Relaxed structures: MgZnSn2O6

One point defect at a time was put into MgZnSn2O6: Zn vacancy; Zn-on-Sn antisite (site 2 of 2). The perfect cell has 40 atoms. Its lattice was held, and the atoms relaxed.

MgZnSn2O6 (R3), relaxed in LDA (VASP):
{"group": "R3", "cell": {"a": 5.247, "c": 13.925}, "sites": [["Mg", "3a", 0, 0, 0.3568], ["O", "9b", 0.0009, 0.3026, 0.7522], ["O", "9b", 0.0385, 0.6739, 0.9174], ["Sn", "3a", 0, 0, 0.1466], ["Sn", "3a", 0, 0, 0.8516], ["Zn", "3a", 0, 0, 0.6363]]}

A neutral Zn vacancy in MgZnSn2O6 (R3), 40-atom cell, spin-polarized, relaxed in LDA (VASP):
{"group": "R3", "cell": {"a": 10.494, "c": 13.925}, "sites": [["Mg", "3a", 0, 0, 0.3571], ["Mg", "9b", 0.0036, 0.5029, 0.3558], ["O", "9b", 0.0011, 0.3526, 0.7494], ["O", "9b", 0.0014, 0.1491, 0.2506], ["O", "9b", 0.0021, 0.6516, 0.2524], ["O", "9b", 0.0153, 0.8327, 0.0859], ["O", "9b", 0.0177, 0.2016, 0.5842], ["O", "9b", 0.1601, 0.1594, 0.7549], ["O", "9b", 0.168, 0.683, 0.0872], ["O", "9b", 0.1722, 0.4895, 0.5817], ["Sn", "3a", 0, 0, 0.1455], ["Sn", "3a", 0, 0, 0.8395], ["Sn", "9b", 0.0006, 0.5014, 0.8536], ["Sn", "9b", 0.0018, 0.4986, 0.1466], ["Zn", "9b", 0.0029, 0.4998, 0.6381]]}

A neutral Zn-on-Sn antisite (site 2 of 2) in MgZnSn2O6 (R3), 40-atom cell, spin-polarized, relaxed in LDA (VASP):
{"group": "R3", "cell": {"a": 10.494, "c": 13.925}, "sites": [["Mg", "3a", 0, 0, 0.3582], ["Mg", "9b", 0.1676, 0.3362, 0.6898], ["O", "9b", 0.0022, 0.6505, 0.2509], ["O", "9b", 0.0025, 0.8522, 0.7499], ["O", "9b", 0.0037, 0.1519, 0.2508], ["O", "9b", 0.0163, 0.8339, 0.0861], ["O", "9b", 0.0169, 0.1867, 0.5844], ["O", "9b", 0.0171, 0.334, 0.085], ["O", "9b", 0.163, 0.6788, 0.0861], ["O", "9b", 0.1714, 0.4871, 0.5823], ["Sn", "3a", 0, 0, 0.1469], ["Sn", "9b", 0.1669, 0.8318, 0.185], ["Sn", "9b", 0.1699, 0.3407, 0.4798], ["Zn", "3a", 0, 0, 0.6459], ["Zn", "3a", 0, 0, 0.8517], ["Zn", "9b", 0.0028, 0.5001, 0.6356]]}
